Relaxed structures: Co2NiCu2Al5

The amount of Si in Co2NiCu2Al5 was varied, by putting it in place of one Al atom (site 1 of 5) in cells of 20 and 10 atoms. In each cell the atoms and the lattice relaxed.

Si substituting for Al (site 1 of 5) in Co2NiCu2Al5 (P4mm), 10% Si, spin-polarized, relaxed in PBEsol (VASP):
20
Lattice="-2.8486 2.8486 0 -2.8486 -2.8486 0 2.8486 0 14.655" pbc="T T T"
Cu -1.424 -1.424 1.411
Cu -1.424 1.424 1.411
Al -2.849 0 3.008
Al 0 0 3.018
Ni -1.424 -1.424 4.432
Ni -1.424 1.424 4.432
Al -2.849 0 5.884
Al 0 0 5.886
Co -1.424 -1.424 7.294
Co -1.424 1.424 7.294
Al -2.849 0 8.675
Al 0 0 8.676
Cu -1.424 -1.424 10.246
Cu -1.424 1.424 10.246
Al -2.849 0 11.802
Al 0 0 11.826
Co -1.424 -1.424 13.285
Co -1.424 1.424 13.285
Si -2.849 0 14.5
Al 0 0 14.595

Si substituting for Al (site 1 of 5) in Co2NiCu2Al5 (P4mm), 20% Si, spin-polarized, relaxed in PBEsol (VASP):
10
Lattice="2.8621 0 0 0 2.8621 0 0 0 14.4674" pbc="T T T"
Cu 1.431 1.431 1.37
Al 0 0 2.951
Ni 1.431 1.431 4.34
Al 0 0 5.796
Co 1.431 1.431 7.197
Al 0 0 8.563
Cu 1.431 1.431 10.12
Al 0 0 11.671
Co 1.431 1.431 13.206
Si 0 0 14.357
